Relaxed structures: LiIrGa2

In LiIrGa2, one Ga atom in 16 was replaced by Ge or Sn. All runs used one cell of 32 atoms, in which the atoms and the lattice relaxed.

Ge substituting for Ga in LiIrGa2 (Fm-3m), 1 in 16, relaxed in r2SCAN (VASP):
{"group": "F-43m", "cell": {"a": 12.069}, "sites": [["Ga", "4b", 0, 0, 0.5], ["Ga", "4c", 0.25, 0.25, 0.25], ["Ga", "4d", 0.25, 0.25, 0.75], ["Ga", "24f", 0, 0, 0.2524], ["Ga", "24g", 0.0004, 0.25, 0.25], ["Ge", "4a", 0, 0, 0], ["Ir", "16e", 0.1229, 0.1229, 0.1229], ["Ir", "16e", 0.1251, 0.1251, 0.6251], ["Li", "16e", 0.1249, 0.1249, 0.8751], ["Li", "16e", 0.1262, 0.1262, 0.3738]]}

Ge substituting for Ga in LiIrGa2 (Fm-3m), 1 in 16, relaxed in PBEsol (VASP):
{"group": "F-43m", "cell": {"a": 12.039}, "sites": [["Ga", "4b", 0, 0, 0.5], ["Ga", "4c", 0.25, 0.25, 0.25], ["Ga", "4d", 0.25, 0.25, 0.75], ["Ga", "24f", 0, 0, 0.2522], ["Ga", "24g", 0.0005, 0.25, 0.25], ["Ge", "4a", 0, 0, 0], ["Ir", "16e", 0.1229, 0.1229, 0.1229], ["Ir", "16e", 0.1251, 0.1251, 0.6251], ["Li", "16e", 0.125, 0.125, 0.875], ["Li", "16e", 0.1255, 0.1255, 0.3745]]}

Sn substituting for Ga in LiIrGa2 (Fm-3m), 1 in 16, relaxed in r2SCAN (VASP):
{"group": "F-43m", "cell": {"a": 12.132}, "sites": [["Ga", "4b", 0, 0, 0.5], ["Ga", "4c", 0.25, 0.25, 0.25], ["Ga", "4d", 0.25, 0.25, 0.75], ["Ga", "24f", 0, 0, 0.2532], ["Ga", "24g", 0.0005, 0.25, 0.25], ["Ir", "16e", 0.1252, 0.1252, 0.6252], ["Ir", "16e", 0.1274, 0.1274, 0.1274], ["Li", "16e", 0.1263, 0.1263, 0.3737], ["Li", "16e", 0.1288, 0.1288, 0.8712], ["Sn", "4a", 0, 0, 0]]}
